Relaxed structures: In2GaAlS6

Hydrostatic pressure was applied to In2GaAlS6. The atoms and the lattice relaxed at each pressure.

In2GaAlS6 (P-6m2), unstable to distortion according to a learned potential, relaxed in r2SCAN:
{"group": "P-6m2", "cell": {"a": 3.953, "c": 15.443}, "sites": [["Al", "1f", "2/3", "1/3", 0.5], ["Ga", "1c", "1/3", "2/3", 0], ["In", "2g", 0, 0, 0.2518], ["S", "1a", 0, 0, 0], ["S", "1b", 0, 0, 0.5], ["S", "2h", "1/3", "2/3", 0.1636], ["S", "2i", "2/3", "1/3", 0.3407]]}

In2GaAlS6 (P-6m2), at 0.5 GPa, relaxed in r2SCAN:
{"group": "P-6m2", "cell": {"a": 3.946, "c": 15.413}, "sites": [["Al", "1f", "2/3", "1/3", 0.5], ["Ga", "1c", "1/3", "2/3", 0], ["In", "2g", 0, 0, 0.2518], ["S", "1a", 0, 0, 0], ["S", "1b", 0, 0, 0.5], ["S", "2h", "1/3", "2/3", 0.1635], ["S", "2i", "2/3", "1/3", 0.3407]]}

In2GaAlS6 (P-6m2), at 1 GPa, relaxed in r2SCAN:
{"group": "P-6m2", "cell": {"a": 3.939, "c": 15.383}, "sites": [["Al", "1f", "2/3", "1/3", 0.5], ["Ga", "1c", "1/3", "2/3", 0], ["In", "2g", 0, 0, 0.2518], ["S", "1a", 0, 0, 0], ["S", "1b", 0, 0, 0.5], ["S", "2h", "1/3", "2/3", 0.1634], ["S", "2i", "2/3", "1/3", 0.3408]]}

In2GaAlS6 (P-6m2), at 1.5 GPa, relaxed in r2SCAN:
{"group": "P-6m2", "cell": {"a": 3.931, "c": 15.354}, "sites": [["Al", "1f", "2/3", "1/3", 0.5], ["Ga", "1c", "1/3", "2/3", 0], ["In", "2g", 0, 0, 0.2518], ["S", "1a", 0, 0, 0], ["S", "1b", 0, 0, 0.5], ["S", "2h", "1/3", "2/3", 0.1633], ["S", "2i", "2/3", "1/3", 0.3408]]}

In2GaAlS6 (P-6m2), at 1.5 GPa, relaxed in PBEsol:
{"group": "P-6m2", "cell": {"a": 3.926, "c": 15.205}, "sites": [["Al", "1f", "2/3", "1/3", 0.5], ["Ga", "1c", "1/3", "2/3", 0], ["In", "2g", 0, 0, 0.2516], ["S", "1a", 0, 0, 0], ["S", "1b", 0, 0, 0.5], ["S", "2h", "1/3", "2/3", 0.1632], ["S", "2i", "2/3", "1/3", 0.3407]]}

In2GaAlS6 (P-6m2), at 2 GPa, relaxed in r2SCAN:
{"group": "P-6m2", "cell": {"a": 3.924, "c": 15.326}, "sites": [["Al", "1f", "2/3", "1/3", 0.5], ["Ga", "1c", "1/3", "2/3", 0], ["In", "2g", 0, 0, 0.2518], ["S", "1a", 0, 0, 0], ["S", "1b", 0, 0, 0.5], ["S", "2h", "1/3", "2/3", 0.1632], ["S", "2i", "2/3", "1/3", 0.3408]]}
